Relaxed structures: PbHgZn2Te4

One point defect at a time was put into PbHgZn2Te4: Zn vacancy; Hg-on-Pb antisite; Te interstitial. The perfect cell has 32 atoms. Its lattice was held, and the atoms relaxed.

PbHgZn2Te4 (Pmm2), relaxed in r2SCAN:
{"group": "Pmm2", "cell": {"a": 4.496, "b": 9.128, "c": 6.722}, "sites": [["Hg", "1a", 0, 0, 0.9942], ["Pb", "1b", 0, 0.5, 0.006], ["Te", "1c", 0.5, 0, 0.2553], ["Te", "1d", 0.5, 0.5, 0.3218], ["Te", "2g", 0, 0.2327, 0.7124], ["Zn", "2h", 0.5, 0.2337, 0.4989]]}

PbHgZn2Te4 (Pmm2), relaxed in PBEsol:
{"group": "Pmm2", "cell": {"a": 4.462, "b": 9.041, "c": 6.65}, "sites": [["Hg", "1a", 0, 0, 0.9936], ["Pb", "1b", 0, 0.5, 0.0068], ["Te", "1c", 0.5, 0, 0.254], ["Te", "1d", 0.5, 0.5, 0.3236], ["Te", "2g", 0, 0.2332, 0.7124], ["Zn", "2h", 0.5, 0.233, 0.4987]]}

A neutral Zn vacancy in PbHgZn2Te4 (Pmm2), 32-atom cell, relaxed in r2SCAN:
31
Lattice="-8.9922 0 -6.7216 8.9922 0 -6.7216 0 -9.1285 6.7216" pbc="T T T"
Te 0.038 -2.037 -11.551
Zn -2.195 -2.147 -10.106
Zn 2.248 -2.204 -9.974
Te -2.17 -0.008 -8.497
Hg -0.123 -8.882 -6.777
Pb -0.107 -4.602 -6.674
Pb -4.427 -4.512 -6.696
Hg 0.204 -0.17 -6.748
Hg 4.292 -0.17 -6.748
Te 0.062 -6.982 -4.763
Te 4.434 -6.982 -4.763
Te -4.534 -2.037 -4.829
Te 0.03 -2.151 -4.714
Te 4.466 -2.151 -4.714
Zn -2.252 -7.054 -3.524
Zn -2.301 -2.147 -3.385
Zn 2.248 -2.159 -3.123
Te -2.244 -4.605 -2.222
Te 6.74 -4.605 -2.222
Te -6.744 -4.621 -1.972
Te 2.248 -9.091 -1.874
Te 2.248 -4.517 -1.914
Te -2.326 -0.008 -1.776
Te -6.744 -9.065 -1.678
Hg -4.373 -8.882 -0.055
Pb -4.389 -4.602 0.047
Pb -0.069 -4.512 0.026
Te 0.058 -7.055 1.861
Te 4.438 -7.055 1.861
Zn -2.244 -7.054 3.198
Zn 2.248 -6.99 3.387

A neutral Zn vacancy in PbHgZn2Te4 (Pmm2), 32-atom cell, relaxed in PBEsol:
31
Lattice="-8.9242 0 -6.6501 8.9242 0 -6.6501 0 -9.0405 6.6501" pbc="T T T"
Te -0.001 -2.074 -11.417
Zn -2.222 -2.155 -9.954
Zn 2.231 -2.14 -9.897
Hg 0.126 -0.097 -6.734
Hg 4.336 -0.097 -6.734
Hg -0.074 -8.822 -6.619
Pb -0.018 -4.64 -6.525
Pb 4.48 -4.64 -6.525
Te -4.467 -6.936 -4.832
Te -4.462 -2.074 -4.767
Te 0.013 -2.106 -4.736
Te 4.449 -2.106 -4.736
Te 0.174 -6.994 -4.547
Te 4.288 -6.994 -4.547
Zn -2.194 -6.924 -3.432
Zn -2.24 -2.155 -3.304
Zn 2.231 -2.103 -3.205
Te 2.231 -4.589 -2.333
Te -6.693 -4.545 -2.006
Te -2.214 -4.547 -2.026
Te 6.676 -4.547 -2.026
Te 2.231 -8.95 -1.866
Te -6.693 -8.969 -1.686
Te -2.223 -9.033 -1.743
Pb 0.146 -4.475 -0.082
Pb 4.316 -4.475 -0.082
Hg -4.389 -8.822 0.031
Te 0.005 -6.936 1.818
Zn -2.268 -6.924 3.218
Zn 2.231 -6.893 3.301
Te -2.239 -9.033 4.907

A neutral Hg-on-Pb antisite in PbHgZn2Te4 (Pmm2), 32-atom cell, relaxed in r2SCAN:
{"group": "Fmm2", "cell": {"a": 17.984, "b": 18.257, "c": 13.443}, "sites": [["Hg", "4a", 0, 0, 0.25], ["Hg", "8b", 0.25, 0.25, 0.2522], ["Hg", "8c", 0, 0.2499, 0.7506], ["Pb", "4a", 0, 0, 0.7483], ["Pb", "8d", 0.2482, 0, 0.7491], ["Te", "8c", 0, 0.1263, 0.3797], ["Te", "8c", 0, 0.135, 0.8954], ["Te", "8d", 0.1184, 0, 0.1044], ["Te", "8d", 0.1234, 0, 0.5881], ["Te", "16e", 0.1246, 0.2473, 0.6196], ["Te", "16e", 0.2481, 0.1333, 0.8954], ["Zn", "16e", 0.1231, 0.1303, 0.4945], ["Zn", "16e", 0.1234, 0.1309, 0.0062]]}

A neutral Hg-on-Pb antisite in PbHgZn2Te4 (Pmm2), 32-atom cell, relaxed in PBEsol:
{"group": "Fmm2", "cell": {"a": 17.848, "b": 18.081, "c": 13.3}, "sites": [["Hg", "4a", 0, 0, 0.2507], ["Hg", "8b", 0.25, 0.25, 0.2522], ["Hg", "8c", 0, 0.2492, 0.7504], ["Pb", "4a", 0, 0, 0.7481], ["Pb", "8d", 0.2477, 0, 0.749], ["Te", "8c", 0, 0.1267, 0.3792], ["Te", "8c", 0, 0.1346, 0.8955], ["Te", "8d", 0.1181, 0, 0.1048], ["Te", "8d", 0.1232, 0, 0.5872], ["Te", "16e", 0.1247, 0.2475, 0.6199], ["Te", "16e", 0.2482, 0.1333, 0.8955], ["Zn", "16e", 0.1227, 0.1309, 0.4943], ["Zn", "16e", 0.1237, 0.1307, 0.0065]]}

A neutral Te interstitial in PbHgZn2Te4 (Pmm2), 32-atom cell, relaxed in r2SCAN:
33
Lattice="-8.9922 0 -6.7216 8.9922 0 -6.7216 0 -9.1285 6.7216" pbc="T T T"
Te -0.001 -2.156 -11.495
Zn -2.335 -2.135 -10.089
Zn 2.219 -2.053 -10.01
Te -2.332 -0.153 -8.29
Pb -4.294 -4.558 -6.526
Hg 4.346 -0.258 -6.526
Pb 0.056 -4.509 -6.419
Te 4.477 -6.628 -4.824
Te 4.462 -2.43 -4.812
Te 0.08 -7.196 -4.709
Te -4.487 -2.016 -4.663
Te 0.014 -1.879 -4.596
Zn -2.371 -7.403 -3.36
Zn 6.72 -6.625 -3.347
Zn 2.371 -2.043 -3.264
Zn -2.29 -1.487 -3.253
Zn 2.298 -6.785 -3.249
Te -1.485 -4.956 -3.069
Te -6.852 -4.497 -2.028
Te 6.918 -4.387 -1.962
Te 2.452 -4.435 -1.904
Te -6.73 -9.013 -1.661
Te 2.267 -9.029 -1.699
Te 6.629 -8.607 -1.568
Pb -4.28 -5.804 -1.166
Te -2.819 -3.212 -1.162
Pb -0.117 -4.523 -0.124
Hg -0.052 -0.182 -0.073
Hg 0.03 -9.066 0.04
Hg -4.635 -8.994 0.301
Te -0.082 -6.872 1.9
Te 4.344 -7.141 2.004
Zn 2.067 -6.879 3.398

A neutral Te interstitial in PbHgZn2Te4 (Pmm2), 32-atom cell, relaxed in PBEsol:
33
Lattice="-8.9242 0 -6.6501 8.9242 0 -6.6501 0 -9.0405 6.6501" pbc="T T T"
Te -0.006 -2.127 -11.39
Zn -2.311 -2.098 -9.99
Zn 2.199 -2.055 -9.909
Te -2.312 -0.153 -8.176
Hg 4.361 -0.264 -6.478
Pb -4.227 -4.523 -6.439
Pb 0.036 -4.492 -6.329
Te 4.425 -6.514 -4.782
Te 4.445 -2.444 -4.778
Te 0.056 -7.144 -4.598
Te -4.45 -1.997 -4.621
Te 0.04 -1.877 -4.555
Zn -2.359 -7.312 -3.294
Zn 6.65 -6.567 -3.319
Zn 2.287 -6.719 -3.184
Zn 2.371 -2.042 -3.221
Zn -2.254 -1.521 -3.227
Te -1.515 -4.834 -3.083
Te -6.821 -4.462 -2.004
Te 6.882 -4.34 -1.955
Te 2.431 -4.39 -1.853
Te 2.266 -8.958 -1.681
Te -6.657 -8.921 -1.651
Te 6.596 -8.548 -1.562
Pb -4.243 -5.792 -1.21
Te -2.881 -3.154 -1.1
Pb -0.17 -4.465 -0.144
Hg -0.02 -0.122 -0.063
Hg 0.045 -8.972 0.036
Hg -4.579 -8.876 0.307
Te -0.094 -6.801 1.863
Te 4.311 -7.094 1.981
Zn 2.042 -6.812 3.355
